Crystal record: CuMnP2O8 (P21/m)

The starting structure is Materials Project mp-775025.

VASP relaxed the atoms and the lattice in PBE+U, with PBE PAW potentials (O, P, Mn_pv, Cu), a 520 eV cutoff, Gaussian smearing of 0.05 eV, U = 3.9 eV on Mn d and 5×4×2 k-points along the computed cell's own vectors. r2SCAN was run once at that geometry, with no U, from the same starting spins. The spins are collinear and spin–orbit coupling is left out, so no moment has an orbital part. An atom's moment is the part within a sphere round it, so the atoms' moments needn't add up to the cell's. In a test, such moments on V to Ni lay typically 0.2 to 0.4 μB from measured ordered moments. In a test, a search of spin orders like the one below ended with antiparallel spins for three in four known antiferromagnets, and with parallel ones for seven in eight ferromagnets.

Computing times, on virtual CPUs of a shared server
Method | k-points | Work | Runs | Total CPU time
PBE+U (VASP) | 5×4×2 | 1 cell of 24 atoms, relaxed | 4 | 2.2 h
r2SCAN (VASP) | 5×4×2 | 1 cell of 24 atoms, fixed geometry | 1 | 69 min
A total includes any relaxation, mostly from another method's geometry, and further runs for band edges, spin states, other properties or references, whose cells and meshes can differ.

In a metal, r2SCAN tends to overstate moments. The PBE+U formation energy is against the pure elements, each relaxed by the same method but with no U on Mn. It includes the fitted corrections of Wang et al. (2021) that the Materials Project uses: −0.687 eV for each O and −1.668 eV for each Mn. In a test on known compounds, such values lay typically 0.05 eV per atom from measured enthalpies, and over 0.18 in one case of ten. It doesn't show whether the crystal is stable against other compounds.

The crystal is monoclinic (P21/m). Its 24-atom cell in extended XYZ format, in Å:
24
Lattice="5.1663 0 0.0047 0 6.052 0 -0.7328 0 10.1001" pbc="T T T"
O 4.223 1.513 4.56
O 0.21 4.539 5.545
O 3.783 4.539 3.649
O 0.651 1.513 6.456
O 1.28 1.513 1.437
O 3.153 4.539 8.668
O 2.142 4.539 0.384
O 2.291 1.513 9.721
O 0.866 5.766 3.41
O 0.866 3.312 3.41
O 3.568 2.74 6.695
O 3.568 0.286 6.695
O 3.589 0.34 1.814
O 3.589 2.686 1.814
O 0.845 5.712 8.291
O 0.845 3.366 8.291
P 0.13 4.539 4.002
P 4.303 1.513 6.103
P 2.784 1.513 1.148
P 1.65 4.539 8.957
Mn 4.198 4.539 7.046
Mn 0.235 1.513 3.059
Cu 3.218 4.539 1.884
Cu 1.216 1.513 8.221

Spin moments in μB, in the same order of atoms:
PBE+U: −0.04 −0.04 −0.02 −0.02 −0.02 −0.02 −0.01 −0.01 −0.06 −0.06 −0.06 −0.06 0.01 0.01 0.01 0.01 0.01 0.01 0.00 0.00 3.87 3.87 −0.06 −0.06
r2SCAN: −0.01 −0.01 0.02 0.02 −0.01 −0.01 −0.01 −0.01 −0.03 −0.03 −0.03 −0.03 0.00 0.00 0.00 0.00 0.02 0.02 0.01 0.01 3.70 3.70 0.16 0.16

Property | Method and value
Net spin moment of the 24-atom cell | PBE+U gives 7.52 μB, r2SCAN gives 8.00 μB
Formation energy | PBE+U gives −2.164 eV/atom
Volume | PBE+U gives 13.16 Å³ per atom

In PBE+U the state given has parallel spins, and no gap or one of under 0.1 eV. Its spins started with sizes of 5 μB on Mn and 1 μB on Cu. The crystal was first relaxed from a start with parallel spins, and one other pattern of signs was then tried at that geometry. The first state is the one given. The other had antiparallel spins that cancel, and lay 12 meV per atom of Mn above it. An order that wasn't tried may lie lower. The relaxation kept the symmetry of the atoms and their starting spins. Any distortions of under 0.02 Å were then averaged out.